InB2N3 (R32)

InB2N3 was derived from AlB2N3 (R32; itself made from BN by substitution) by replacing Al by In.

Our DFT code relaxed the cell in r2SCAN+D3(BJ), with our DFT code's soft PAW datasets, plane waves to 500 eV, Gaussian smearing of 0.1 eV.

Computing times, on virtual CPUs of a shared Intel Xeon (Granite Rapids) server
Method | k-points | One run
r2SCAN+D3(BJ) (our DFT code) | 7×7×7 | 3.6 min on 1 CPU
r2SCAN+D3(BJ) (VASP) | 7×7×7 | not given
r2SCAN (VASP) | 7×7×7 | not given
One run is the wall time to compute the 12-atom cell from scratch, at fixed geometry with those k-points, plus any analysis of its bands, orbitals and charges, which differs between methods.

An atom moved by 1.0 Å as the cell relaxed, so its bonds may not be those that it was built with. The cell's proportions changed by 54% as it relaxed. A machine-learned potential finds that this structure, once disturbed, distorts and gains at least 330 meV per atom. The density of states is a broadened average over interpolated bands, and can be 20% or more from the value at the Fermi level itself.

Method | Formation energy (eV/atom) | Volume per atom (Å³) | Density of states within 0.4 eV of E_F (states/eV per atom)
r2SCAN+D3(BJ) | −0.264 | 14.00 | 0.26

It has no band gap in r2SCAN+D3(BJ), and the states at the Fermi level are mainly N p, In p and In s.

The crystal is trigonal (R32). Its primitive cell in extended XYZ format, in Å:
12
Lattice="2.2125 3.8322 0 -2.2125 3.8322 0 0 -2.5548 9.9055" pbc="T T T"
B 0 5.11 0.012
B 0 2.555 4.953
B 0 0 9.893
B 0 0 0
N -1.476 2.556 0
N 1.408 2.555 4.953
N 0.739 3.832 0
N -0.704 3.774 4.953
N 0.737 1.276 0
N -0.704 1.336 4.953
In 0 5.11 3.429
In 0 0 6.476